Relaxed structures from a DFT study of interstitial Mo in GaP (F-43m)

They can include metastable forms and reference structures, such as a clean host or a free molecule. Learned potentials proposed many of the starting structures, and made any amorphous part.

A periodic cell (Ga27MoP27, charge +4), relaxed in r2SCAN:
55
Lattice="-8.178 0 8.178 0 8.178 8.178 -8.178 8.178 0" pbc="T T T"
Ga -2.658 2.703 0.048
Ga -0.092 0.128 0.082
Ga -5.477 5.469 0.188
Ga -2.613 0.133 2.603
Ga -0.057 2.686 2.639
Ga -5.426 2.723 2.743
Ga -8.151 5.447 2.74
Ga -2.732 5.425 2.738
Ga -5.456 8.146 2.738
P -4.082 4.075 4.088
P -6.797 6.789 4.087
P -9.511 9.54 4.116
Ga -5.438 0.128 5.436
Ga -2.736 2.725 5.431
Ga -5.441 5.436 5.442
Ga -10.7 5.473 5.409
Ga -8.149 8.142 5.43
Ga -5.445 10.686 5.443
Ga -8.145 2.724 5.457
Ga -0.172 5.469 5.47
Ga -2.732 8.15 5.461
P -6.795 4.075 6.799
P -9.508 6.824 6.837
P -4.083 6.79 6.799
P -12.235 9.53 6.826
P -6.83 9.491 6.835
P -9.552 12.22 6.833
Ga -5.454 2.725 8.146
Ga -8.145 5.424 8.149
Ga -2.734 5.452 8.152
Ga -5.422 8.146 8.152
Ga -10.889 8.171 8.18
Ga -8.171 10.882 8.176
P -9.529 4.116 9.53
P -6.832 6.829 9.511
P -14.944 9.536 9.545
P -9.53 9.528 9.527
P -4.11 9.547 9.512
P -12.231 12.219 9.511
P -9.525 14.945 9.531
P -12.23 6.823 9.559
P -6.83 12.216 9.563
Ga -5.413 5.475 10.707
Ga -8.181 8.175 10.886
Ga -10.886 10.878 10.887
P -9.552 6.827 12.235
P -12.23 9.496 12.234
P -6.825 9.53 12.237
P -9.506 12.214 12.234
P -12.204 14.92 12.234
P -14.936 12.211 12.307
Mo -13.615 13.608 13.621
P -12.299 12.228 14.94
P -9.548 9.547 14.95
P -15.002 14.916 15.029

A periodic cell (Ga27MoP27, charge +4, atomic moments summing to 1.5 μB), relaxed in r2SCAN:
55
Lattice="-8.178 0 8.178 0 8.178 8.178 -8.178 8.178 0" pbc="T T T"
Ga -0.119 0.12 0.092
Ga -2.672 2.679 0.09
Ga -5.477 5.497 0.188
Ga -2.61 0.123 2.633
Ga -0.059 2.674 2.627
Ga -8.149 5.452 2.747
Ga -5.461 8.153 2.748
Ga -5.436 2.742 2.751
Ga -2.743 5.432 2.752
P -4.09 4.084 4.104
P -6.803 6.798 4.096
P -9.507 9.551 4.129
Ga -5.448 0.179 5.446
Ga -2.736 2.737 5.443
Ga -10.716 5.456 5.44
Ga -8.15 8.152 5.442
Ga -8.165 2.739 5.466
Ga -5.45 5.445 5.455
Ga -0.188 5.447 5.459
Ga -2.751 8.152 5.469
Ga -5.458 10.711 5.45
P -6.809 4.084 6.807
P -9.515 6.836 6.842
P -4.096 6.797 6.817
P -6.837 9.509 6.849
P -12.238 9.551 6.843
P -9.567 12.235 6.853
Ga -5.465 2.74 8.158
Ga -8.16 5.434 8.155
Ga -2.752 5.454 8.167
Ga -10.89 8.184 8.19
Ga -5.438 8.155 8.164
Ga -8.182 10.898 8.19
P -9.541 4.122 9.541
P -6.853 6.84 9.514
P -14.951 9.526 9.54
P -9.542 9.544 9.543
P -4.125 9.534 9.546
P -12.258 12.238 9.529
P -9.538 14.94 9.547
P -12.227 6.837 9.574
P -6.825 12.236 9.561
Ga -5.426 5.502 10.725
Ga -8.193 8.186 10.895
Ga -10.901 10.898 10.896
P -9.565 6.837 12.245
P -12.241 9.51 12.242
P -6.843 9.553 12.241
P -9.513 12.233 12.236
P -12.238 14.973 12.25
P -15.003 12.22 12.298
Mo -13.632 13.621 13.633
P -9.57 9.553 14.959
P -12.255 12.233 14.967
P -15.007 14.971 15.02

A periodic cell (Ga27MoP27, charge +2, atomic moments summing to 1.6 μB), relaxed in r2SCAN:
55
Lattice="-8.178 0 8.178 0 8.178 8.178 -8.178 8.178 0" pbc="T T T"
Ga -2.704 0.013 2.692
Ga -0.018 2.688 2.696
Ga -2.741 5.433 2.717
Ga -5.477 8.173 2.704
P -4.098 4.076 4.082
P -6.822 6.794 4.082
P -9.55 9.533 4.092
Ga -2.738 2.722 5.442
Ga -5.463 5.434 5.439
Ga -8.195 8.154 5.404
Ga -5.49 0.014 5.477
Ga -0.016 5.463 5.467
Ga -10.826 5.612 5.527
Ga -2.72 8.169 5.459
Ga -5.63 10.774 5.567
P -6.825 4.068 6.795
P -4.101 6.792 6.798
P -12.268 9.535 6.808
P -9.551 12.249 6.808
P -9.488 6.832 6.872
P -6.88 9.441 6.876
Ga -5.485 2.689 8.165
Ga -8.18 5.374 8.177
Ga -2.712 5.463 8.166
Ga -5.416 8.142 8.183
Ga -10.958 8.154 8.163
Ga -0.01 8.168 8.17
Ga -8.19 10.918 8.167
Ga -2.729 10.865 8.16
Ga -5.489 13.64 8.165
P -9.563 4.068 9.532
P -12.278 6.793 9.537
P -6.86 6.815 9.496
P -9.482 9.439 9.475
P -15.01 9.519 9.528
P -4.109 9.531 9.535
P -12.249 12.224 9.529
P -6.826 12.244 9.532
P -9.547 14.991 9.525
Ga -10.784 10.769 10.733
Ga -5.53 5.561 10.836
Ga -8.174 8.141 10.94
Ga -5.458 10.9 10.9
Ga -8.193 13.64 10.871
P -6.824 9.531 12.249
P -9.583 12.232 12.241
P -9.559 6.792 12.256
P -12.272 9.565 12.262
P -15.014 12.226 12.283
Mo -12.27 12.241 12.265
P -12.265 15.033 12.271
Ga -8.199 10.864 13.628
P -9.546 9.518 14.99
P -12.294 12.234 14.952
P -15.013 14.991 14.989

A periodic cell (Ga27MoP27), relaxed in r2SCAN:
55
Lattice="-8.178 0 8.178 0 8.178 8.178 -8.178 8.178 0" pbc="T T T"
Ga -2.727 5.454 2.727
Ga -10.898 8.175 2.725
Ga -8.162 10.902 2.739
P -4.088 4.085 4.091
P -6.814 6.808 4.083
P -9.54 9.539 4.095
Ga -8.18 8.166 5.426
Ga -10.831 5.54 5.53
Ga -5.453 5.454 5.452
Ga -13.635 8.176 5.46
Ga -5.542 10.819 5.543
Ga -10.901 10.905 5.457
Ga -8.167 13.633 5.472
P -6.809 4.078 6.811
P -4.081 6.805 6.815
P -12.263 9.539 6.817
P -9.536 12.261 6.822
P -9.505 6.828 6.855
P -6.843 9.485 6.853
Ga -8.181 0.013 8.176
Ga -8.176 5.402 8.184
Ga -10.934 8.165 8.179
Ga -5.417 8.165 8.185
Ga -13.622 10.901 8.192
Ga -8.177 10.913 8.182
Ga -10.886 13.633 8.188
Ga -5.47 13.636 8.17
P -12.276 6.807 9.546
P -6.844 6.83 9.512
P -14.995 9.543 9.541
P -9.505 9.484 9.515
P -4.089 9.541 9.546
P -12.245 12.27 9.531
P -6.819 12.265 9.54
P -9.535 15.008 9.535
P -9.545 4.077 9.552
Ga -5.523 5.539 10.834
Ga -10.817 10.821 10.812
Ga -13.637 8.188 10.9
Ga -8.173 8.163 10.941
Ga -5.455 10.906 10.902
Ga -8.189 13.637 10.888
P -9.536 12.278 12.245
P -9.543 6.806 12.279
P -12.271 9.529 12.264
P -6.814 9.541 12.268
P -14.999 12.273 12.291
Mo -12.271 12.292 12.266
P -12.265 15.012 12.273
Ga -10.904 8.188 13.632
Ga -8.195 10.906 13.62
P -9.544 9.545 14.992
P -12.289 12.275 15.006
P -15 15.008 15.002
Ga -10.912 10.904 16.345

A periodic cell (Ga27MoP27, charge -2), relaxed in r2SCAN:
55
Lattice="-8.178 0 8.178 0 8.178 8.178 -8.178 8.178 0" pbc="T T T"
Ga -2.734 5.45 2.735
Ga -10.886 8.091 2.83
Ga -5.447 8.216 2.783
Ga -8.149 10.928 2.793
P -4.102 4.078 4.107
P -6.832 6.819 4.091
P -9.53 9.551 4.117
Ga -10.259 6.064 4.658
Ga -5.477 5.458 5.454
Ga -8.238 8.116 5.481
Ga -10.91 10.891 5.466
Ga -8.159 13.634 5.489
Ga -5.497 10.935 5.703
P -6.839 4.064 6.813
P -9.631 6.767 6.828
P -4.087 6.797 6.826
P -12.294 9.534 6.837
P -9.542 12.255 6.826
P -6.84 9.476 6.856
Ga -8.247 5.43 8.149
Ga -10.962 8.099 8.17
Ga -5.409 8.178 8.214
Ga -0.034 8.175 8.209
Ga -13.642 10.905 8.217
Ga -8.159 10.906 8.184
Ga -2.795 10.95 8.159
Ga -10.888 13.618 8.196
P -9.511 9.428 9.439
P -6.856 6.803 9.479
P -6.816 12.271 9.55
P -9.543 4.065 9.573
P -12.315 6.81 9.59
P -15.012 9.541 9.579
P -4.048 9.523 9.59
P -12.24 12.256 9.557
P -9.541 14.978 9.552
Ga -5.528 5.502 10.834
Ga -10.854 10.705 10.765
Ga -8.177 8.155 10.919
Ga -5.454 10.893 10.893
Ga -8.251 13.604 10.967
P -9.562 12.018 12.145
P -9.548 6.803 12.298
P -6.821 9.535 12.273
P -12.254 9.586 12.303
P -14.955 12.284 12.341
P -12.457 15.009 12.277
Mo -12.135 12.393 12.384
Ga -10.911 8.203 13.646
Ga -8.218 10.858 13.629
Ga -5.514 8.172 13.676
P -12.193 12.379 14.935
P -9.566 9.547 15.039
P -15.018 15.001 15.055
Ga -13.608 13.586 16.33

A periodic cell (Ga27MoP27, charge -2, atomic moments summing to 1.5 μB), relaxed in r2SCAN:
55
Lattice="-8.178 0 8.178 0 8.178 8.178 -8.178 8.178 0" pbc="T T T"
Ga -0.027 2.756 2.737
P -4.091 4.084 4.096
P -6.828 6.813 4.087
P -9.545 9.543 4.083
Ga -5.467 10.803 5.436
Ga -5.457 5.455 5.456
Ga -13.609 8.206 5.482
Ga -8.209 8.165 5.456
Ga -10.897 10.895 5.46
Ga -8.135 13.578 5.517
P -6.817 4.085 6.826
P -9.562 6.796 6.816
P -4.076 6.809 6.818
P -6.837 9.507 6.821
P -12.26 9.552 6.836
P -9.531 12.255 6.825
Ga -10.929 2.78 8.147
Ga -8.212 0.067 8.197
Ga -8.175 5.467 8.196
Ga -10.915 8.166 8.183
Ga -5.457 8.171 8.185
Ga -13.625 10.911 8.208
Ga -8.182 10.886 8.185
Ga -10.883 13.622 8.178
Ga -5.537 13.646 8.191
P -9.553 4.088 9.532
P -12.287 6.801 9.536
P -4.094 9.575 9.503
P -12.228 12.263 9.548
P -9.536 14.996 9.532
P -6.782 6.795 9.572
P -9.529 9.506 9.56
P -15.007 9.567 9.567
P -6.838 12.262 9.55
Ga -2.719 8.225 10.844
Ga -10.902 5.458 10.904
Ga -8.155 8.149 10.935
Ga -13.637 8.178 10.893
Ga -10.893 10.889 10.916
Ga -5.458 10.901 10.898
Ga -13.542 13.608 10.917
Ga -8.194 13.629 10.9
P -14.971 12.171 12.199
P -12.195 15.142 12.216
P -9.505 6.768 12.297
P -12.248 9.503 12.259
P -6.805 9.538 12.281
P -9.549 12.277 12.269
Ga -10.874 8.16 13.621
Ga -8.187 10.904 13.625
Mo -13.644 13.591 13.63
Ga -10.926 13.648 13.579
P -9.571 9.575 14.99
P -12.317 12.216 14.997
P -15.063 15.124 15.07

A periodic cell (Ga27MoP27, charge -4), relaxed in r2SCAN:
55
Lattice="-8.178 0 8.178 0 8.178 8.178 -8.178 8.178 0" pbc="T T T"
Ga -10.917 8.072 2.867
P -4.117 4.102 4.099
P -6.859 6.861 4.096
P -9.527 9.554 4.123
Ga -10.321 6.056 4.613
Ga -5.492 5.494 5.449
Ga -2.743 2.72 5.458
Ga -8.164 8.226 5.567
Ga -4.672 10.582 6.21
P -9.618 6.774 6.748
P -6.863 4.079 6.79
P -4.119 6.857 6.818
P -12.318 9.529 6.821
P -6.774 9.64 6.832
P -9.578 12.282 6.825
Ga -8.31 5.408 8.144
Ga -10.976 8.057 8.124
Ga -2.924 10.896 8.053
Ga -5.491 2.733 8.207
Ga -2.757 5.471 8.188
Ga -5.476 8.231 8.203
Ga -0.029 8.174 8.182
Ga -8.16 10.928 8.15
Ga -5.444 13.554 8.16
P -9.462 9.392 9.334
P -6.878 6.762 9.444
P -9.59 4.005 9.548
P -9.564 15.004 9.534
P -12.332 6.808 9.591
P -4.078 9.496 9.641
P -15.039 9.556 9.578
P -12.265 12.25 9.576
P -6.87 12.284 9.589
Ga -10.824 10.648 10.636
Ga -10.896 5.445 10.885
Ga -5.685 5.431 10.903
Ga -8.184 8.113 10.871
Ga -5.473 10.887 10.899
Ga -13.621 8.243 10.955
Ga -16.31 10.985 11.005
Ga -8.341 13.625 11.019
P -9.652 11.958 12.148
P -6.841 9.515 12.25
P -12.192 9.654 12.181
P -9.547 6.801 12.278
P -12.542 14.956 12.272
P -14.879 12.195 12.432
Mo -12.212 12.331 12.508
Ga -10.935 8.259 13.614
Ga -8.225 10.838 13.605
Ga -16.324 13.592 13.607
Ga -5.556 8.145 13.677
P -9.542 9.544 15.022
P -11.944 12.785 14.962
P -15.048 14.971 15.052

A periodic cell (Ga27MoP27, charge -4, atomic moments summing to 1.4 μB), relaxed in r2SCAN:
55
Lattice="-8.178 0 8.178 0 8.178 8.178 -8.178 8.178 0" pbc="T T T"
Ga -2.683 0.075 2.709
P -4.088 4.061 4.106
P -6.809 6.836 4.078
P -9.505 9.56 4.114
Ga -10.853 5.415 5.479
Ga -5.449 5.462 5.454
Ga -8.19 8.181 5.507
Ga -10.928 10.822 5.471
Ga -8.316 13.628 5.717
P -6.792 4.062 6.822
P -4.091 6.843 6.821
P -12.251 9.447 6.845
P -6.8 9.583 6.761
P -9.483 6.756 6.861
P -9.624 12.166 6.906
Ga -5.482 8.229 8.126
Ga -5.461 13.553 8.106
Ga -8.215 0.078 8.198
Ga -10.902 2.891 8.198
Ga -10.865 8.098 8.224
Ga -13.619 10.826 8.177
Ga -8.177 10.798 8.199
Ga -10.923 13.614 8.2
Ga -8.134 5.404 8.28
P -12.259 6.718 9.533
P -6.671 6.806 9.519
P -4.068 9.577 9.491
P -12.21 12.183 9.519
P -6.812 12.23 9.516
P -9.538 14.981 9.535
P -9.474 9.418 9.614
P -14.981 9.545 9.568
P -9.438 4 9.654
Ga -10.833 5.417 10.926
Ga -13.567 8.167 10.855
Ga -10.874 10.807 10.91
Ga -5.452 10.874 10.894
Ga -13.399 13.62 10.89
Ga -8.151 13.613 10.887
Ga -8.099 7.962 11.007
Ga -15.961 10.917 11.294
P -7.359 5.027 11.801
P -9.518 12.237 12.244
P -6.792 9.495 12.277
P -12.335 9.588 12.257
P -12.111 15.08 12.259
P -9.616 6.822 12.409
Ga -14.111 11.011 13.145
Mo -13.881 13.535 13.517
Ga -10.987 8.254 13.602
Ga -8.175 10.869 13.633
Ga -13.609 16.315 13.634
P -12.264 12.204 14.878
P -9.604 9.588 15.01
P -15.043 15.107 15.1

A periodic cell (Ga27MoP27, charge +6), relaxed in r2SCAN:
55
Lattice="-8.178 0 8.178 0 8.178 8.178 -8.178 8.178 0" pbc="T T T"
Ga -0.118 0.114 0.121
Ga -2.586 2.583 0.116
Ga -5.441 5.473 0.236
Ga -2.584 0.108 2.587
Ga -0.114 2.579 2.587
Ga -5.423 2.74 2.739
Ga -2.739 5.415 2.746
Ga -8.131 5.447 2.758
Ga -5.45 8.125 2.761
P -4.078 4.071 4.086
P -6.787 6.778 4.102
P -9.517 9.511 4.142
Ga -5.446 0.238 5.44
Ga -2.736 2.737 5.43
Ga -5.434 5.42 5.443
Ga -10.648 5.467 5.446
Ga -0.231 5.471 5.437
Ga -8.13 8.127 5.437
Ga -5.445 10.651 5.435
Ga -8.141 2.739 5.459
Ga -2.753 8.127 5.454
P -6.795 4.075 6.801
P -4.093 6.783 6.794
P -6.837 9.502 6.839
P -12.216 9.555 6.847
P -9.551 12.225 6.833
P -9.497 6.842 6.859
Ga -5.456 2.739 8.146
Ga -8.141 5.416 8.143
Ga -2.752 5.448 8.136
Ga -5.432 8.132 8.132
Ga -10.873 8.194 8.192
Ga -8.174 10.896 8.175
P -9.528 4.114 9.533
P -6.858 6.849 9.495
P -14.917 9.509 9.545
P -4.133 9.514 9.523
P -9.535 9.561 9.53
P -12.231 12.223 9.513
P -9.523 14.899 9.532
P -12.202 6.843 9.57
P -6.83 12.224 9.556
Ga -5.453 5.468 10.648
Ga -8.192 8.201 10.868
Ga -10.889 10.895 10.892
P -9.563 6.849 12.204
P -12.219 9.497 12.226
P -6.845 9.56 12.212
P -9.507 12.221 12.235
P -14.946 12.268 12.294
P -12.274 14.949 12.279
Mo -13.612 13.606 13.621
P -9.538 9.513 14.923
P -12.287 12.267 14.947
P -14.957 14.949 14.961

A periodic cell (Ga27MoP27, charge -3, atomic moments summing to 0.5 μB), relaxed in r2SCAN:
55
Lattice="-8.178 0 8.178 0 8.178 8.178 -8.178 8.178 0" pbc="T T T"
Ga -2.726 5.446 2.724
Ga -10.887 8.061 2.859
P -4.114 4.088 4.102
P -6.848 6.849 4.106
P -9.526 9.563 4.114
Ga -10.328 6.072 4.644
Ga -5.485 5.471 5.454
Ga -8.188 8.207 5.522
Ga -10.919 10.895 5.46
Ga -4.964 10.715 6.027
P -6.854 4.063 6.8
P -9.606 6.79 6.777
P -4.106 6.829 6.817
P -12.314 9.527 6.823
P -9.557 12.264 6.817
P -6.8 9.578 6.864
Ga -8.283 5.417 8.138
Ga -10.963 8.086 8.141
Ga -2.863 10.931 8.109
Ga -5.452 13.579 8.15
Ga -2.74 5.446 8.182
Ga -5.452 8.196 8.211
Ga -0.046 8.179 8.197
Ga -13.647 10.914 8.21
Ga -8.17 10.918 8.179
P -9.507 9.43 9.399
P -6.889 6.793 9.452
P -9.555 14.974 9.54
P -9.561 4.038 9.565
P -12.323 6.801 9.579
P -15.014 9.548 9.567
P -4.062 9.506 9.607
P -12.275 12.278 9.575
P -6.84 12.278 9.568
Ga -10.856 10.711 10.715
Ga -5.661 5.455 10.874
Ga -8.196 8.139 10.89
Ga -13.623 8.221 10.949
Ga -5.467 10.886 10.897
Ga -16.303 10.961 10.987
Ga -8.282 13.617 10.997
P -12.21 9.592 12.233
P -9.604 12.018 12.158
P -9.529 6.783 12.292
P -6.841 9.524 12.262
P -12.536 14.977 12.255
P -14.883 12.201 12.386
Mo -12.194 12.347 12.447
Ga -10.914 8.199 13.611
Ga -8.23 10.851 13.614
Ga -16.303 13.574 13.617
Ga -5.548 8.153 13.67
P -9.579 9.544 15.016
P -11.995 12.641 14.969
P -15.054 14.989 15.047

A periodic cell (Ga27MoP27, charge -1, atomic moments summing to 0.5 μB), relaxed in r2SCAN:
55
Lattice="-8.178 0 8.178 0 8.178 8.178 -8.178 8.178 0" pbc="T T T"
Ga -8.189 5.467 2.725
Ga -10.91 8.176 2.737
Ga -8.149 10.891 2.75
P -4.088 4.094 4.093
P -6.812 6.825 4.095
P -9.541 9.536 4.103
Ga -13.623 8.176 5.448
Ga -8.176 8.167 5.443
Ga -10.839 5.534 5.524
Ga -5.46 5.455 5.461
Ga -5.547 10.788 5.546
Ga -10.898 10.907 5.459
P -6.81 4.06 6.811
P -4.089 6.82 6.814
P -12.255 9.536 6.816
P -9.535 12.272 6.822
P -9.509 6.823 6.851
P -6.852 9.503 6.865
Ga -8.183 0.013 8.176
Ga -8.176 5.394 8.181
Ga -13.634 5.464 8.172
Ga -10.919 8.164 8.184
Ga -5.432 8.162 8.183
Ga -13.61 10.891 8.205
Ga -8.174 10.921 8.184
Ga -2.746 10.898 8.154
Ga -10.9 13.638 8.188
P -12.266 6.824 9.549
P -6.843 6.823 9.513
P -14.988 9.532 9.548
P -9.495 9.502 9.504
P -4.096 9.537 9.546
P -12.239 12.266 9.537
P -6.817 12.277 9.544
P -9.54 15.009 9.54
P -9.544 4.062 9.551
Ga -5.52 5.526 10.835
Ga -10.812 10.787 10.812
Ga -10.897 5.455 10.899
Ga -13.606 8.2 10.933
Ga -8.174 8.164 10.924
Ga -5.456 10.908 10.902
P -9.542 12.275 12.237
P -9.541 6.82 12.268
P -6.813 9.539 12.262
P -12.272 9.588 12.264
P -14.994 12.268 12.297
Mo -12.271 12.268 12.265
P -12.269 15 12.268
Ga -10.935 8.197 13.597
Ga -8.21 10.899 13.608
Ga -16.344 13.639 13.637
P -9.553 9.535 14.983
P -12.297 12.273 15
P -14.995 15.009 14.999

A periodic cell (Ga27MoP27, charge -1, atomic moments summing to 2.1 μB), relaxed in r2SCAN:
55
Lattice="-8.178 0 8.178 0 8.178 8.178 -8.178 8.178 0" pbc="T T T"
Ga -0.07 0.11 0.068
Ga -2.711 0.09 2.711
Ga -2.727 5.454 2.727
P -4.091 4.08 4.093
P -6.815 6.812 4.085
P -9.522 9.572 4.105
Ga -8.181 8.176 5.45
Ga -5.443 10.811 5.441
Ga -5.452 5.451 5.454
Ga -10.913 10.896 5.468
Ga -8.205 13.646 5.531
P -6.814 4.08 6.818
P -9.539 6.805 6.803
P -4.082 6.81 6.82
P -12.279 9.511 6.81
P -6.819 9.521 6.821
P -9.547 12.252 6.834
Ga -10.933 2.77 8.173
Ga -8.18 5.453 8.179
Ga -10.914 8.155 8.17
Ga -5.45 8.175 8.182
Ga -13.624 10.892 8.175
Ga -8.177 10.891 8.18
Ga -10.889 13.635 8.19
Ga -5.529 13.652 8.21
P -9.548 4.089 9.539
P -12.282 6.8 9.54
P -6.801 6.8 9.541
P -9.529 9.503 9.539
P -4.102 9.571 9.524
P -12.238 12.238 9.523
P -14.993 9.581 9.576
P -6.831 12.253 9.552
P -9.559 15.015 9.563
Ga -13.56 13.622 10.843
Ga -8.184 2.771 10.921
Ga -13.633 8.177 10.895
Ga -8.164 8.15 10.92
Ga -10.89 10.881 10.894
Ga -5.468 10.893 10.916
Ga -8.187 13.635 10.893
P -12.149 15.011 12.146
P -9.522 12.242 12.244
P -9.535 6.795 12.285
P -12.247 9.511 12.251
P -6.804 9.508 12.288
P -14.967 12.231 12.254
Ga -10.893 8.173 13.633
Ga -8.174 10.892 13.626
Ga -10.844 13.627 13.568
Mo -13.642 13.662 13.638
Ga -13.653 16.302 13.667
P -9.577 9.581 14.994
P -12.265 12.246 14.964
P -15.147 15.07 15.148

A periodic cell (Ga27MoP27, charge +1, atomic moments summing to 0.8 μB), relaxed in r2SCAN:
55
Lattice="-8.178 0 8.178 0 8.178 8.178 -8.178 8.178 0" pbc="T T T"
Ga -0.008 2.709 2.715
Ga -2.74 5.442 2.72
P -4.096 4.073 4.083
P -6.819 6.792 4.071
P -9.549 9.53 4.088
Ga -2.733 2.717 5.446
Ga -5.458 5.442 5.441
Ga -8.201 8.137 5.402
Ga -10.847 5.534 5.504
Ga -8.19 13.63 5.472
Ga -5.622 10.815 5.601
P -6.818 4.07 6.797
P -9.521 6.801 6.838
P -4.09 6.798 6.798
P -12.272 9.531 6.808
P -9.543 12.241 6.815
P -6.879 9.427 6.863
Ga -5.466 2.709 8.173
Ga -8.188 5.382 8.169
Ga -10.959 8.138 8.156
Ga -5.421 8.136 8.184
Ga -8.187 10.893 8.172
Ga -2.738 10.883 8.167
Ga -10.883 13.63 8.169
Ga -5.499 13.628 8.162
P -9.561 4.071 9.54
P -12.29 6.793 9.539
P -6.854 6.798 9.503
P -9.498 9.427 9.479
P -15.009 9.538 9.528
P -4.106 9.526 9.536
P -12.231 12.231 9.523
P -6.83 12.243 9.529
P -9.545 14.999 9.523
Ga -10.755 10.817 10.742
Ga -5.53 5.522 10.832
Ga -8.175 8.136 10.935
Ga -13.65 8.193 10.89
Ga -2.716 8.178 10.88
Ga -5.461 10.896 10.897
Ga -8.194 13.629 10.862
P -9.539 12.233 12.217
P -9.56 6.798 12.267
P -6.822 9.525 12.25
P -12.282 9.6 12.257
P -15.014 12.231 12.304
Mo -12.277 12.252 12.26
P -12.279 15.021 12.257
Ga -10.912 8.199 13.622
Ga -5.479 8.177 13.64
Ga -8.189 10.881 13.62
P -9.548 9.539 14.987
P -12.322 12.232 14.993
P -15.015 14.999 14.99
Ga -8.19 8.184 16.346

A periodic cell (Ga27MoP27, charge +3, atomic moments summing to 0.7 μB), relaxed in r2SCAN:
55
Lattice="-8.178 0 8.178 0 8.178 8.178 -8.178 8.178 0" pbc="T T T"
Ga -0.084 0.136 0.063
Ga -5.523 5.492 0.158
Ga -2.62 0.138 2.628
Ga -5.429 2.714 2.743
Ga -8.158 5.446 2.723
Ga -2.731 5.429 2.736
Ga -5.455 8.147 2.724
P -4.082 4.072 4.09
P -6.799 6.788 4.078
P -9.494 9.562 4.107
Ga -5.435 0.076 5.434
Ga -2.73 2.72 5.437
Ga -5.442 5.436 5.443
Ga -10.728 5.476 5.381
Ga -8.153 8.147 5.425
Ga -5.451 10.69 5.44
Ga -8.154 2.72 5.452
Ga -0.147 5.464 5.499
Ga -2.728 8.148 5.463
P -6.796 4.069 6.799
P -9.511 6.814 6.819
P -4.08 6.786 6.806
P -12.241 9.514 6.814
P -6.824 9.481 6.838
P -9.552 12.215 6.842
Ga -5.445 2.715 8.144
Ga -8.148 5.428 8.15
Ga -10.865 2.731 8.217
Ga -2.727 5.447 8.166
Ga -5.421 8.141 8.164
Ga -10.891 8.158 8.172
Ga -8.17 10.87 8.181
P -9.534 4.116 9.526
P -12.241 6.809 9.548
P -6.82 6.813 9.521
P -14.952 9.547 9.546
P -9.529 9.508 9.532
P -4.104 9.551 9.512
P -12.235 12.214 9.515
P -9.526 14.966 9.53
P -6.824 12.211 9.56
Ga -5.365 5.496 10.742
Ga -8.206 2.728 10.825
Ga -8.171 8.162 10.897
Ga -10.885 10.869 10.885
P -9.545 6.813 12.25
P -12.233 9.487 12.234
P -9.507 12.216 12.227
P -12.172 14.962 12.201
P -6.817 9.52 12.252
P -14.952 12.202 12.315
Mo -13.615 13.599 13.625
P -12.289 12.227 14.93
P -9.566 9.563 14.958
P -15.042 14.955 15.056

A periodic cell (Ga27MoP27, charge +3, atomic moments summing to 2.2 μB), relaxed in r2SCAN:
55
Lattice="-8.178 0 8.178 0 8.178 8.178 -8.178 8.178 0" pbc="T T T"
Ga -2.658 2.695 0.049
Ga -0.077 0.114 0.077
Ga -5.496 5.473 0.147
Ga -2.625 0.113 2.621
Ga -0.058 2.694 2.649
Ga -5.436 2.726 2.734
Ga -8.159 5.442 2.732
Ga -2.737 5.432 2.735
Ga -5.453 8.145 2.734
P -4.081 4.069 4.087
P -6.799 6.784 4.083
P -9.511 9.539 4.113
Ga -5.442 0.123 5.443
Ga -2.729 2.724 5.441
Ga -5.439 5.431 5.442
Ga -10.736 5.47 5.394
Ga -8.151 8.14 5.431
Ga -5.45 10.707 5.436
Ga -8.155 2.724 5.451
Ga -0.143 5.468 5.492
Ga -2.727 8.14 5.458
P -6.794 4.068 6.799
P -9.51 6.814 6.826
P -4.077 6.781 6.804
P -12.239 9.53 6.826
P -6.824 9.484 6.834
P -9.548 12.221 6.833
Ga -8.143 5.429 8.148
Ga -5.446 2.723 8.157
Ga -2.724 5.44 8.16
Ga -5.422 8.14 8.157
Ga -10.888 8.163 8.174
Ga -8.17 10.876 8.177
P -9.533 4.117 9.527
P -12.241 6.816 9.55
P -6.819 6.815 9.516
P -9.526 9.513 9.53
P -4.107 9.546 9.512
P -12.228 12.221 9.514
P -9.525 14.951 9.53
P -14.951 9.542 9.555
P -6.83 12.224 9.557
Ga -5.383 5.474 10.74
Ga -8.171 8.164 10.892
Ga -10.882 10.872 10.886
P -9.547 6.813 12.24
P -12.229 9.488 12.238
P -6.822 9.534 12.242
P -9.51 12.219 12.234
P -12.194 15.001 12.212
P -14.976 12.196 12.265
Mo -13.622 13.62 13.613
P -9.551 9.542 14.955
P -12.262 12.217 14.974
P -15.031 14.998 15.037

A periodic cell (Ga27MoP27, charge +5, atomic moments summing to 0.7 μB), relaxed in r2SCAN:
55
Lattice="-8.178 0 8.178 0 8.178 8.178 -8.178 8.178 0" pbc="T T T"
Ga -0.112 0.119 0.109
Ga -2.628 2.652 0.075
Ga -5.459 5.468 0.209
Ga -2.597 0.123 2.593
Ga -0.085 2.641 2.617
Ga -5.423 2.73 2.741
Ga -8.138 5.445 2.75
Ga -2.736 5.422 2.741
Ga -5.452 8.136 2.75
P -4.08 4.074 4.087
P -6.791 6.785 4.094
P -9.513 9.523 4.129
Ga -5.441 0.187 5.437
Ga -2.736 2.73 5.429
Ga -5.437 5.43 5.442
Ga -10.675 5.472 5.425
Ga -8.136 8.135 5.435
Ga -5.442 10.678 5.439
Ga -8.145 2.731 5.462
Ga -0.202 5.469 5.452
Ga -2.742 8.14 5.457
P -6.795 4.077 6.799
P -9.502 6.834 6.848
P -4.088 6.788 6.795
P -12.227 9.544 6.838
P -6.83 9.499 6.837
P -9.552 12.222 6.833
Ga -5.46 2.731 8.148
Ga -8.143 5.421 8.146
Ga -2.745 5.45 8.142
Ga -5.426 8.14 8.143
Ga -10.882 8.182 8.185
Ga -8.173 10.887 8.175
P -9.529 4.118 9.531
P -6.844 6.839 9.504
P -14.934 9.521 9.547
P -9.532 9.542 9.528
P -4.119 9.531 9.517
P -12.231 12.22 9.51
P -9.528 14.918 9.536
P -12.219 6.832 9.562
P -6.829 12.217 9.559
Ga -5.429 5.472 10.677
Ga -8.187 8.188 10.877
Ga -10.886 10.886 10.888
P -9.557 6.838 12.22
P -12.224 9.498 12.229
P -6.837 9.546 12.225
P -9.505 12.217 12.234
P -14.951 12.23 12.29
P -12.239 14.932 12.261
Mo -13.616 13.601 13.62
P -9.542 9.527 14.939
P -12.278 12.238 14.956
P -14.977 14.931 14.994
